Relaxed structures: PdCo2PtGe2

In PdCo2PtGe2, every Pt atom was replaced by Ru or Ir. Each began in the structure of PdCo2PtGe2, and the atoms and the lattice relaxed within its symmetry.

PdCo2PtGe2 (P-6m2), spin-polarized, unstable to distortion according to a learned potential, relaxed in PBE (VASP):
{"group": "P-6m2", "cell": {"a": 4.26, "c": 5.343}, "sites": [["Co", "2g", 0, 0, 0.2539], ["Ge", "1c", "1/3", "2/3", 0], ["Ge", "1f", "2/3", "1/3", 0.5], ["Pd", "1d", "1/3", "2/3", 0.5], ["Pt", "1e", "2/3", "1/3", 0]]}

PdCo2RuGe2 (P-6m2), spin-polarized, unstable to distortion according to a learned potential, relaxed in PBE (VASP):
{"group": "P-6m2", "cell": {"a": 4.235, "c": 5.201}, "sites": [["Co", "2g", 0, 0, 0.2451], ["Ge", "1c", "1/3", "2/3", 0], ["Ge", "1f", "2/3", "1/3", 0.5], ["Pd", "1d", "1/3", "2/3", 0.5], ["Ru", "1e", "2/3", "1/3", 0]]}

PdCo2IrGe2 (P-6m2), spin-polarized, unstable to distortion according to a learned potential, relaxed in PBE (VASP):
{"group": "P-6m2", "cell": {"a": 4.242, "c": 5.275}, "sites": [["Co", "2g", 0, 0, 0.2512], ["Ge", "1c", "1/3", "2/3", 0], ["Ge", "1f", "2/3", "1/3", 0.5], ["Ir", "1e", "2/3", "1/3", 0], ["Pd", "1d", "1/3", "2/3", 0.5]]}
